Relaxed structures: NiFe

Superlattices of NiFe and PtFe were built with (001) interfaces. Each has n planes of Ni and then n of Pt, and n was varied. Each stands free: its atoms and lattice relaxed, so the two kinds of layer share one in-plane lattice. The two pure crystals are given unstrained, in the same structure.

NiPtFe2 (P4/mmm), 2 + 2 superlattice, spin-polarized, relaxed in PBE (VASP):
{"group": "P4/mmm", "cell": {"a": 2.654, "c": 14.476}, "sites": [["Fe", "1a", 0, 0, 0], ["Fe", "1b", 0, 0, 0.5], ["Fe", "2g", 0, 0, 0.2665], ["Ni", "2h", 0.5, 0.5, 0.3838], ["Pt", "2h", 0.5, 0.5, 0.1334]]}

NiPtFe2 (P4/mmm), 3 + 3 superlattice, spin-polarized, relaxed in PBE (VASP):
{"group": "P4/mmm", "cell": {"a": 2.653, "c": 21.722}, "sites": [["Fe", "2g", 0, 0, 0.089], ["Fe", "2g", 0, 0, 0.2667], ["Fe", "2g", 0, 0, 0.4223], ["Ni", "1d", 0.5, 0.5, 0.5], ["Ni", "2h", 0.5, 0.5, 0.345], ["Pt", "1c", 0.5, 0.5, 0], ["Pt", "2h", 0.5, 0.5, 0.1781]]}

NiPtFe2 (P4/mmm), 4 + 4 superlattice, spin-polarized, relaxed in PBE (VASP):
{"group": "P4/mmm", "cell": {"a": 2.654, "c": 28.94}, "sites": [["Fe", "1a", 0, 0, 0], ["Fe", "1b", 0, 0, 0.5], ["Fe", "2g", 0, 0, 0.1335], ["Fe", "2g", 0, 0, 0.2668], ["Fe", "2g", 0, 0, 0.3835], ["Ni", "2h", 0.5, 0.5, 0.3255], ["Ni", "2h", 0.5, 0.5, 0.4419], ["Pt", "2h", 0.5, 0.5, 0.0668], ["Pt", "2h", 0.5, 0.5, 0.2003]]}
